Relaxed structures: SbVS4

Sheets with different numbers of (100) layers were taken from layered SbVS4, stacked as in the bulk. Indices refer to the conventional cell of the ordered crystal (C2/m). Each sheet stands free in vacuum, and its atoms and in-plane lattice relaxed.

SbVS4 (C2/m), spin-polarized, relaxed in rVV10:
{"group": "C2/m", "cell": {"a": 12.802, "b": 3.548, "c": 6.434, "beta": 118.68}, "sites": [["S", "4i", 0.1221, 0.5, 0.2669], ["S", "4i", 0.1272, 0, 0.8281], ["Sb", "2d", 0, 0.5, 0.5], ["V", "2a", 0, 0, 0]]}

A sheet of SbVS4 (C2/m), 1 layer, spin-polarized, relaxed in r2SCAN+D3(BJ):
6
Lattice="6.2314 0 0 0 3.497 0 0 0 15.8587" pbc="T T F"
S 1.99 0 6.484
S 5.235 1.748 6.578
V 0 0 7.929
Sb 3.116 1.748 7.929
S 0.996 1.748 9.281
S 4.241 0 9.374

A sheet of SbVS4 (C2/m), 1 layer, spin-polarized, relaxed in rVV10:
6
Lattice="6.3922 0 0 0 3.5321 0 0 0 15.8587" pbc="T T F"
S 1.877 0 6.485
S 5.426 1.766 6.555
V 0 0 7.929
Sb 3.196 1.766 7.929
S 0.966 1.766 9.303
S 4.516 0 9.373

A sheet of SbVS4 (C2/m), 2 layers, spin-polarized, relaxed in r2SCAN+D3(BJ):
12
Lattice="6.2348 0 0 0 3.4956 0 0 0 21.4758" pbc="T T F"
S 2.021 0 6.402
S 5.287 1.748 6.5
Sb 3.159 1.748 7.836
V 0.042 0 7.866
S 1.043 1.748 9.201
S 4.282 0 9.286
S 5.208 1.748 12.189
S 2.212 0 12.275
Sb 0.097 0 13.64
V 3.213 1.748 13.61
S 4.203 0 14.976
S 1.234 1.748 15.074

A sheet of SbVS4 (C2/m), 2 layers, spin-polarized, relaxed in rVV10 (doubtful: the cells may differ in a second way, such as a distortion that only some of them made, so their differences needn't come from the stated change):
12
Lattice="6.4633 0 0 0 3.5298 0 0 0 21.4758" pbc="T T F"
S 1.861 0 6.438
S 5.507 1.765 6.6
Sb 3.155 1.765 7.763
V 6.353 0 8.102
S 0.976 1.765 9.316
S 4.539 0 9.373
S 5.299 1.765 12.103
S 2.399 0 12.16
V 3.485 1.765 13.374
Sb 0.219 0 13.713
S 4.331 0 14.876
S 1.514 1.765 15.038
